Relaxed structures: Hf6CoP2

In Hf6CoP2, one Hf atom in 36 (11-fold site) was replaced by Ti or Zr. All runs used one cell of 54 atoms, in which the atoms and the lattice relaxed.

Hf6CoP2 (P31m), relaxed in r2SCAN:
{"group": "P31m", "cell": {"a": 7.3, "c": 3.476}, "sites": [["Co", "1a", 0, 0, 0.0002], ["Hf", "3c", 0, 0.2499, 0.4999], ["Hf", "3c", 0, 0.5873, 0.0001], ["P", "2b", "1/3", "2/3", 0.4999]]}

Hf6CoP2 (P31m), relaxed in PBEsol:
{"group": "P31m", "cell": {"a": 7.246, "c": 3.442}, "sites": [["Co", "1a", 0, 0, 0.0001], ["Hf", "3c", 0, 0.2515, 0.4998], ["Hf", "3c", 0, 0.5869, 0.0001], ["P", "2b", "1/3", "2/3", 0.5001]]}

Ti substituting for Hf (11-fold site) in Hf6CoP2 (P31m), 1 in 36, relaxed in r2SCAN:
54
Lattice="7.2933 0.0046 6.9432 -3.6426 6.3092 6.9432 -3.6507 -6.3138 6.9432" pbc="T T T"
Co -0.002 0.004 0.006
Co -0.008 0.014 3.456
Hf -0.913 -1.574 5.197
Hf 1.82 0.004 5.197
Hf -0.911 1.578 5.205
Hf -2.137 -3.702 6.939
Hf 1.502 -2.601 6.943
Hf -3 -0.001 6.948
Co -0.001 0.002 6.941
Hf 4.275 0 6.939
Hf 1.501 2.598 6.948
Hf -2.138 3.704 6.946
Hf -1.827 -6.309 8.679
P 0 -4.206 8.68
P -3.657 -2.108 8.668
P 3.642 -2.103 8.68
Hf -0.911 -1.576 8.682
Hf 6.377 -1.572 8.679
Hf 1.821 0.001 8.682
Hf -0.909 1.574 8.687
P -3.648 2.097 8.681
P 3.654 2.113 8.668
P 0.008 4.208 8.681
Hf -2.145 -3.704 10.413
Hf 1.505 -2.607 10.412
Hf -3.011 -0.011 10.413
Co 0.007 -0.012 10.434
Hf 4.28 0.005 10.413
Hf 1.515 2.602 10.413
Hf -2.14 3.706 10.414
Hf -0.911 1.577 12.15
P -3.647 2.1 12.148
P 0.005 4.208 12.148
Hf 2.719 -4.709 12.185
P 0.005 -4.201 12.162
P -3.647 -2.107 12.15
P 3.636 -2.104 12.162
Hf -0.9 -1.592 12.174
Hf -5.475 -0.002 12.153
Hf 1.829 -0.017 12.174
P 3.648 2.105 12.15
Hf 2.739 4.741 12.153
Ti 1.507 -2.61 13.887
Hf -3.01 -0.004 13.887
Co 0.001 -0.002 13.882
Hf 1.509 2.605 13.887
Hf 2.715 -4.703 15.585
Hf -0.896 -1.586 15.602
Hf 1.822 -0.017 15.602
Hf -0.909 1.575 15.616
Hf 1.503 -2.604 17.363
Hf -3.003 0.002 17.362
Co -0.002 0.003 17.357
Hf 1.5 2.602 17.362

Ti substituting for Hf (11-fold site) in Hf6CoP2 (P31m), 1 in 36, relaxed in PBEsol:
54
Lattice="7.2395 0.0036 6.8741 -3.6166 6.2642 6.8741 -3.6228 -6.2678 6.8741" pbc="T T T"
Co -0.001 0.001 0.005
Co -0.008 0.015 3.422
Hf -0.912 -1.572 5.146
Hf 1.818 0.004 5.146
Hf -0.911 1.577 5.153
Hf -2.12 -3.674 6.871
Hf 1.493 -2.585 6.872
Hf -2.982 0 6.878
Co -0.001 0.002 6.872
Hf 4.242 -0.001 6.871
Hf 1.49 2.582 6.878
Hf -2.122 3.675 6.877
P 0.001 -4.176 8.594
P -3.632 -2.093 8.579
P 3.616 -2.089 8.594
Hf -0.91 -1.575 8.594
Hf 1.819 0.001 8.594
Hf -0.908 1.573 8.601
P -3.622 2.083 8.595
P 3.629 2.099 8.579
P 0.007 4.178 8.595
Hf -2.127 -3.675 10.31
Hf 1.496 -2.591 10.311
Hf -2.992 -0.01 10.309
Co 0.007 -0.012 10.327
Hf 4.246 0.004 10.31
Hf 1.505 2.586 10.309
Hf -2.123 3.678 10.31
P 0.007 -4.169 12.044
P -3.62 -2.091 12.029
P 3.607 -2.09 12.044
Hf -5.423 -0.002 12.031
Hf -0.909 1.575 12.028
P -3.62 2.085 12.028
P 3.621 2.089 12.029
P 0.004 4.177 12.028
Hf 2.713 4.695 12.031
Hf 2.694 -4.667 12.064
Hf -0.899 -1.589 12.052
Hf 1.826 -0.016 12.052
Ti 1.499 -2.596 13.749
Hf -2.99 -0.003 13.749
Co 0.001 -0.002 13.745
Hf 1.498 2.588 13.749
Hf 2.692 -4.662 15.43
Hf -0.896 -1.583 15.448
Hf 1.819 -0.016 15.448
Hf -5.418 0.001 15.467
Hf -0.909 1.575 15.462
Hf 2.708 4.693 15.467
Hf 1.494 -2.588 17.186
Hf -2.983 0.003 17.189
Co -0.003 0.005 17.185
Hf 1.489 2.585 17.189

Zr substituting for Hf (11-fold site) in Hf6CoP2 (P31m), 1 in 36, relaxed in r2SCAN:
54
Lattice="7.3016 0.0001 6.958 -3.6508 6.3233 6.958 -3.6508 -6.3233 6.958" pbc="T T T"
Hf -0.912 -1.579 1.736
Hf 1.824 0 1.736
Hf -0.912 1.579 1.755
Co 0.002 -0.004 3.48
Hf -0.911 -1.581 5.218
Hf 1.825 -0.002 5.218
Hf -0.911 1.579 5.218
Hf -2.144 -3.714 6.958
Hf 1.507 -2.61 6.964
Hf -3.013 -0.002 6.958
Co 0 0.001 6.958
Hf 4.289 0 6.958
Hf 1.508 2.608 6.958
Hf -2.144 3.713 6.956
P -0.002 -4.216 8.695
P -3.644 -2.107 8.706
P 3.652 -2.106 8.695
Hf -0.913 -1.58 8.697
Hf 1.824 0 8.697
Hf -0.912 1.58 8.697
P -3.651 2.107 8.696
P 3.647 2.102 8.706
P 0 4.215 8.696
Hf -2.143 -3.714 10.44
Hf 1.505 -2.607 10.427
Hf -3.014 0.001 10.438
Co 0.001 -0.002 10.438
Hf 4.288 -0.001 10.44
Hf 1.506 2.611 10.438
Hf -2.144 3.714 10.433
Hf 2.739 -4.745 12.159
P -0.004 -4.222 12.168
P -3.65 -2.107 12.179
P 3.658 -2.107 12.168
Hf -0.913 -1.577 12.177
Hf -5.478 0.001 12.18
Hf 1.823 0.002 12.177
Hf -0.914 1.584 12.17
P -3.651 2.108 12.176
P 3.649 2.107 12.179
P 0 4.216 12.176
Hf 2.738 4.744 12.18
Co 3.644 -6.312 13.917
Zr 1.516 -2.627 13.914
Hf -3.012 0.002 13.918
Co -0.013 0.022 13.917
Hf 1.504 2.609 13.918
Hf -0.913 -1.579 15.652
Hf 1.824 0.001 15.652
Hf -0.913 1.581 15.663
Hf 1.505 -2.607 17.41
Hf -3.016 -0.003 17.392
Co 0.005 -0.009 17.394
Hf 1.511 2.61 17.392

Zr substituting for Hf (11-fold site) in Hf6CoP2 (P31m), 1 in 36, relaxed in PBEsol:
54
Lattice="7.2472 -0.0004 6.8889 -3.624 6.277 6.889 -3.6232 -6.2765 6.8889" pbc="T T T"
Hf -0.911 1.578 1.734
Co 0.001 -0.002 3.445
Hf -0.91 -1.579 5.165
Hf 1.823 -0.002 5.165
Hf -0.91 1.577 5.168
Hf -2.127 -3.684 6.888
Hf 1.497 -2.593 6.893
Hf -2.994 -0.002 6.889
Co 0.001 -0.001 6.889
Hf 4.254 0 6.888
Hf 1.499 2.591 6.889
Hf -2.127 3.684 6.887
P -0.001 -4.185 8.61
P -3.618 -2.091 8.619
P 3.625 -2.091 8.61
Hf -0.911 -1.578 8.612
Hf 1.822 0 8.612
Hf -0.911 1.578 8.61
P -3.624 2.092 8.61
P 3.62 2.088 8.619
P 0 4.184 8.61
Hf -2.126 -3.684 10.336
Hf 1.496 -2.591 10.324
Hf -2.994 0.001 10.334
Co 0 0 10.335
Hf 4.253 -0.001 10.336
Hf 1.496 2.593 10.334
Hf -2.127 3.684 10.33
Hf 2.713 -4.7 12.042
P -0.003 -4.189 12.049
P 3.629 -2.092 12.049
P -3.622 -2.091 12.059
Hf -0.911 -1.576 12.056
Hf -5.426 0.001 12.058
Hf 1.82 0.001 12.056
Hf -0.913 1.582 12.051
P -3.624 2.093 12.056
P 3.622 2.091 12.059
P -0.001 4.185 12.056
Hf 2.712 4.699 12.058
Co 3.619 -6.269 13.779
Zr 1.506 -2.609 13.777
Hf -2.993 0.002 13.779
Co -0.011 0.019 13.778
Hf 1.495 2.593 13.779
Hf -0.911 -1.577 15.498
Hf -5.426 0 15.498
Hf 1.821 0 15.498
Hf -0.912 1.579 15.505
Hf 2.713 4.699 15.498
Hf 1.496 -2.591 17.235
Hf -2.995 -0.003 17.22
Co 0.003 -0.006 17.221
Hf 1.5 2.593 17.22
